Relaxed structures: CdZn5O6

In CdZn5O6, every O atom was replaced by S, Se or Te. Each began in the structure of CdZn5O6, and the atoms and the lattice relaxed within its symmetry.

CdZn5O6 (Amm2), unstable to distortion according to a learned potential, relaxed in PBE+D3(BJ) (VASP):
{"group": "Amm2", "cell": {"a": 5.929, "b": 3.223, "c": 18.03}, "sites": [["Cd", "2a", 0, 0, 0.026], ["O", "2a", 0, 0, 0.1402], ["O", "2a", 0, 0, 0.4522], ["O", "2a", 0, 0, 0.7964], ["O", "2b", 0.5, 0, 0.2039], ["O", "2b", 0.5, 0, 0.5373], ["O", "2b", 0.5, 0, 0.8696], ["Zn", "2a", 0, 0, 0.3505], ["Zn", "2a", 0, 0, 0.6938], ["Zn", "2b", 0.5, 0, 0.3104], ["Zn", "2b", 0.5, 0, 0.6445], ["Zn", "2b", 0.5, 0, 0.9752]]}

CdZn5S6 (Amm2), unstable to distortion according to a learned potential, relaxed in PBE+D3(BJ) (VASP):
{"group": "Amm2", "cell": {"a": 6.842, "b": 3.879, "c": 20.656}, "sites": [["Cd", "2a", 0, 0, 0.0114], ["S", "2a", 0, 0, 0.1269], ["S", "2a", 0, 0, 0.4436], ["S", "2a", 0, 0, 0.7855], ["S", "2b", 0.5, 0, 0.2149], ["S", "2b", 0.5, 0, 0.5478], ["S", "2b", 0.5, 0, 0.8808], ["Zn", "2a", 0, 0, 0.3375], ["Zn", "2a", 0, 0, 0.6791], ["Zn", "2b", 0.5, 0, 0.3246], ["Zn", "2b", 0.5, 0, 0.658], ["Zn", "2b", 0.5, 0, 0.9899]]}

CdZn5Se6 (Amm2), unstable to distortion according to a learned potential, relaxed in PBE+D3(BJ) (VASP):
{"group": "Amm2", "cell": {"a": 6.948, "b": 4.102, "c": 21.703}, "sites": [["Cd", "2a", 0, 0, 0.0075], ["Se", "2a", 0, 0, 0.1231], ["Se", "2a", 0, 0, 0.4412], ["Se", "2a", 0, 0, 0.7824], ["Se", "2b", 0.5, 0, 0.2181], ["Se", "2b", 0.5, 0, 0.5509], ["Se", "2b", 0.5, 0, 0.8839], ["Zn", "2a", 0, 0, 0.3343], ["Zn", "2a", 0, 0, 0.6753], ["Zn", "2b", 0.5, 0, 0.3282], ["Zn", "2b", 0.5, 0, 0.6615], ["Zn", "2b", 0.5, 0, 0.9935]]}
